Relaxed structures: Hf3Fe2In3

In Hf3Fe2In3, one In atom in 9 was replaced by Zn, Ge or Sn. All runs used one cell of 24 atoms, in which the atoms and the lattice relaxed.

Hf3Fe2In3 (P31m), relaxed in r2SCAN:
{"group": "P31m", "cell": {"a": 7.252, "c": 3.231}, "sites": [["Fe", "2b", "1/3", "2/3", 0.5002], ["Hf", "3c", 0, 0.4254, 0], ["In", "3c", 0, 0.7647, 0.4999]]}

Hf3Fe2In3 (P31m), relaxed in PBEsol:
{"group": "P31m", "cell": {"a": 7.194, "c": 3.213}, "sites": [["Fe", "2b", "1/3", "2/3", 0.5002], ["Hf", "3c", 0, 0.4252, 0], ["In", "3c", 0, 0.7647, 0.4999]]}

Zn substituting for In in Hf3Fe2In3 (P31m), 1 in 9, relaxed in r2SCAN:
24
Lattice="3.6121 6.246 -3.2246 3.6032 -6.241 -3.2249 -7.2152 -0.0052 -3.2246" pbc="T T T"
In -0.848 -1.408 -8.064
In 1.643 0.03 -8.064
Zn -0.876 1.518 -8.064
Hf 1.532 -2.654 -6.451
Hf -3.04 0.03 -6.463
Hf 1.494 2.647 -6.463
Hf -2.048 3.547 -6.468
Hf -2.097 -3.585 -6.446
Hf 4.153 0.023 -6.446
Fe -0.003 -4.166 -4.837
Fe -3.612 -2.106 -4.839
Fe 3.609 -2.08 -4.837
In -0.846 -1.479 -4.826
In 1.704 -0.006 -4.826
In -0.84 1.454 -4.829
Fe -3.603 2.082 -4.838
Fe 3.63 2.075 -4.839
Fe -0.001 4.162 -4.838
Hf 1.559 -2.7 -3.204
Hf -3.075 -0.007 -3.216
Hf 1.544 2.66 -3.216
In -0.848 -1.483 -1.621
In 1.708 -0.008 -1.621
In -0.838 1.452 -1.612

Zn substituting for In in Hf3Fe2In3 (P31m), 1 in 9, relaxed in PBEsol:
24
Lattice="3.5839 6.196 -3.2066 3.5742 -6.1908 -3.2073 -7.1578 -0.0058 -3.2066" pbc="T T T"
In -0.842 -1.394 -8.02
In 1.628 0.032 -8.02
Zn -0.869 1.505 -8.019
Hf -2.081 -3.556 -6.411
Hf 1.52 -2.633 -6.415
Hf -3.014 0.03 -6.427
Hf 4.12 0.024 -6.411
Hf 1.481 2.626 -6.427
Hf -2.032 3.52 -6.432
Fe -0.002 -4.134 -4.811
Fe -3.584 -2.091 -4.813
Fe 3.581 -2.065 -4.811
In -0.839 -1.467 -4.799
In 1.69 -0.007 -4.799
In -0.832 1.441 -4.806
Fe -3.574 2.065 -4.809
Fe 3.603 2.058 -4.813
Fe -0.002 4.128 -4.809
Hf 1.545 -2.677 -3.187
Hf -3.05 -0.008 -3.197
Hf 1.532 2.637 -3.197
In -0.84 -1.471 -1.613
In 1.694 -0.008 -1.613
In -0.83 1.438 -1.599

Ge substituting for In in Hf3Fe2In3 (P31m), 1 in 9, relaxed in r2SCAN:
24
Lattice="3.582 6.2384 -3.2317 3.6124 -6.2568 -3.2334 -7.1936 0.0171 -3.2317" pbc="T T T"
In -0.834 -1.456 -8.064
In 1.678 -0.005 -8.064
Ge -0.916 1.587 -8.07
Hf -2.12 -3.612 -6.457
Hf 1.53 -2.65 -6.468
Hf -3.008 0.047 -6.476
Hf 4.188 0.03 -6.457
Hf 1.463 2.628 -6.476
Hf -2.062 3.572 -6.459
Fe -3.599 -2.095 -4.853
In -0.849 -1.49 -4.85
In 1.715 -0.01 -4.85
Fe 3.614 2.069 -4.853
Fe -0.01 -4.171 -4.849
Fe 3.617 -2.077 -4.849
In -0.844 1.462 -4.812
Fe -3.603 2.087 -4.84
Fe -0.006 4.164 -4.84
Hf 1.563 -2.707 -3.233
Hf -3.073 -0.006 -3.228
Hf 1.542 2.658 -3.228
In -0.845 1.463 -1.662
In -0.837 -1.485 -1.635
In 1.704 -0.018 -1.635

Ge substituting for In in Hf3Fe2In3 (P31m), 1 in 9, relaxed in PBEsol:
24
Lattice="3.557 6.1894 -3.214 3.5825 -6.205 -3.2159 -7.1387 0.0142 -3.214" pbc="T T T"
In -0.829 -1.441 -8.02
In 1.662 -0.002 -8.02
Ge -0.906 1.568 -8.027
Hf -2.106 -3.583 -6.422
Hf 1.517 -2.627 -6.432
Hf -2.983 0.048 -6.441
Hf 4.156 0.032 -6.422
Hf 1.45 2.608 -6.441
Hf -2.045 3.542 -6.423
Fe -0.009 -4.138 -4.825
Fe -3.574 -2.083 -4.829
Fe 3.588 -2.061 -4.825
In -0.843 -1.478 -4.822
In 1.702 -0.009 -4.822
In -0.836 1.448 -4.788
Fe -3.576 2.07 -4.81
Fe 3.591 2.053 -4.829
Fe -0.005 4.132 -4.81
Hf 1.549 -2.684 -3.216
Hf -3.048 -0.008 -3.21
Hf 1.531 2.636 -3.21
In -0.831 -1.474 -1.627
In 1.692 -0.018 -1.627
In -0.836 1.448 -1.648

Sn substituting for In in Hf3Fe2In3 (P31m), 1 in 9, relaxed in r2SCAN:
24
Lattice="3.6128 6.2769 -3.2345 3.63 -6.2873 -3.2355 -7.2424 0.0096 -3.2345" pbc="T T T"
In -0.848 -1.497 -8.08
In 1.721 -0.015 -8.08
Sn -0.87 1.508 -8.081
Hf -2.092 -3.619 -6.47
Hf 1.541 -2.669 -6.471
Hf -3.073 0.006 -6.467
Hf 4.18 0.002 -6.47
Hf 1.531 2.664 -6.467
Hf -2.091 3.621 -6.459
Fe -0.002 -4.189 -4.854
Fe -3.621 -2.09 -4.854
Fe 3.629 -2.093 -4.854
In -0.855 -1.484 -4.859
In 1.712 -0.002 -4.859
Fe 3.62 2.091 -4.854
In -0.855 1.481 -4.836
Fe -3.624 2.094 -4.849
Fe -0.002 4.186 -4.849
Hf 1.544 -2.675 -3.245
Hf -3.084 0 -3.237
Hf 1.542 2.67 -3.237
In -0.849 -1.479 -1.62
In 1.705 -0.005 -1.62
In -0.856 1.483 -1.638

Sn substituting for In in Hf3Fe2In3 (P31m), 1 in 9, relaxed in PBEsol:
24
Lattice="3.5855 6.2276 -3.2172 3.6006 -6.2364 -3.2176 -7.186 0.0086 -3.2172" pbc="T T T"
In -0.841 -1.485 -8.036
In 1.706 -0.014 -8.036
Sn -0.863 1.494 -8.038
Hf -2.077 -3.591 -6.435
Hf 1.528 -2.646 -6.436
Hf -3.047 0.006 -6.432
Hf 4.149 0.003 -6.435
Hf 1.518 2.642 -6.432
Hf -2.074 3.592 -6.423
Fe -0.003 -4.155 -4.828
Fe -3.594 -2.073 -4.828
Fe 3.6 -2.075 -4.828
In -0.848 -1.472 -4.832
In 1.699 -0.001 -4.832
In -0.848 1.469 -4.81
Fe -3.597 2.078 -4.822
Fe 3.592 2.076 -4.828
Fe -0.001 4.153 -4.822
Hf 1.531 -2.652 -3.228
Hf -3.058 -0.001 -3.219
Hf 1.53 2.648 -3.219
In -0.842 -1.467 -1.611
In 1.692 -0.004 -1.611
In -0.849 1.471 -1.63
